Relaxed structures: Cd2SiGeAs4

In Cd2SiGeAs4, every Si atom was replaced by Sn or Pb. Each began in the structure of Cd2SiGeAs4, and the atoms and the lattice relaxed within its symmetry.

Cd2SiGeAs4 (I-4), relaxed in WC (SIESTA):
{"group": "I-4", "cell": {"a": 5.95, "c": 11.212}, "sites": [["As", "8g", 0.2205, 0.2437, 0.6218], ["Cd", "2a", 0, 0, 0], ["Cd", "2c", 0, 0.5, 0.25], ["Ge", "2d", 0, 0.5, 0.75], ["Si", "2b", 0, 0, 0.5]]}

Cd2SnGeAs4 (I-4), relaxed in WC (SIESTA):
{"group": "I-4", "cell": {"a": 6.058, "c": 11.766}, "sites": [["As", "8g", 0.2369, 0.7386, 0.8696], ["Cd", "2a", 0, 0, 0], ["Cd", "2c", 0, 0.5, 0.25], ["Ge", "2d", 0, 0.5, 0.75], ["Sn", "2b", 0, 0, 0.5]]}

Cd2PbGeAs4 (I-4), relaxed in PBEsol (VASP):
{"group": "I-4", "cell": {"a": 6.055, "c": 11.892}, "sites": [["As", "8g", 0.2295, 0.7426, 0.8666], ["Cd", "2a", 0, 0, 0], ["Cd", "2c", 0, 0.5, 0.25], ["Ge", "2d", 0, 0.5, 0.75], ["Pb", "2b", 0, 0, 0.5]]}

Cd2PbGeAs4 (I-4), relaxed in WC (SIESTA):
{"group": "I-4", "cell": {"a": 6.083, "c": 11.985}, "sites": [["As", "8g", 0.23, 0.7448, 0.8667], ["Cd", "2a", 0, 0, 0], ["Cd", "2c", 0, 0.5, 0.25], ["Ge", "2d", 0, 0.5, 0.75], ["Pb", "2b", 0, 0, 0.5]]}
